Trigonal ZnB2I8 from first principles

ZnB2I8 was modelled from MgB2Br8 (P-3m1; itself made from MgAl2H8 by substitution) by replacing Br by I, then replacing Mg by Zn.

Method
Structure relaxed by PBE+D3(BJ) in the program VASP. Also run on that structure: the hybrid HSE06@PBE (GPAW). Relaxed separately: the machine-learned potential SevenNet-l3i5+D3(BJ).

Computing times, on virtual CPUs of a shared server
Method | k-points | One run
PBE+D3(BJ) (VASP) | 4×4×3 | not given
HSE06@PBE (GPAW) | 2×2×2 | 51 s on 4 CPUs
SevenNet-l3i5+D3(BJ) | n/a | under 1 s on 1 CPU
One run is the wall time to compute the 11-atom cell from scratch, at fixed geometry with those k-points, plus any analysis of its bands, orbitals and charges, which differs between methods.

A machine-learned potential finds that this structure, once disturbed, distorts and gains at least 157 meV per atom. Spin-orbit coupling is left out of the properties listed below, though the crystal holds I. The formation energy's elemental references include the I2 molecule.

Properties
Method | Band gap (eV) | Formation energy (eV/atom) | Volume per atom (Å³) | Harmonic-mean electron mass (m_e)
PBE+D3(BJ) | 0.39 | −0.241 | 38.25 | 0.614
HSE06@PBE | 1.07 | n/a | n/a | n/a
SevenNet-l3i5+D3(BJ) | n/a | −0.308 | 37.45 | n/a

In PBE+D3(BJ) the gap is indirect; the valence edge is mainly I p; the conduction edge is mainly I p and Zn s.

Stability
At 0 K, SevenNet-l3i5+D3(BJ) finds it unstable, with imaginary vibration at the zone centre (down to 43i cm⁻¹).

Structure
The crystal is trigonal (P-3m1). Its primitive cell in POSCAR format:
ZnB2I8
1.0
7.5255 0 0
-3.7628 6.5173 0
0 0 8.5776
B Zn I
2 1 8
Direct
0.3333 0.6667 0.7039
0.6667 0.3333 0.2961
0 0 0
0.8356 0.1644 0.2291
0.8356 0.6711 0.2291
0.3289 0.1644 0.2291
0.3333 0.6667 0.448
0.6667 0.3333 0.552
0.1644 0.8356 0.7709
0.1644 0.3289 0.7709
0.6711 0.8356 0.7709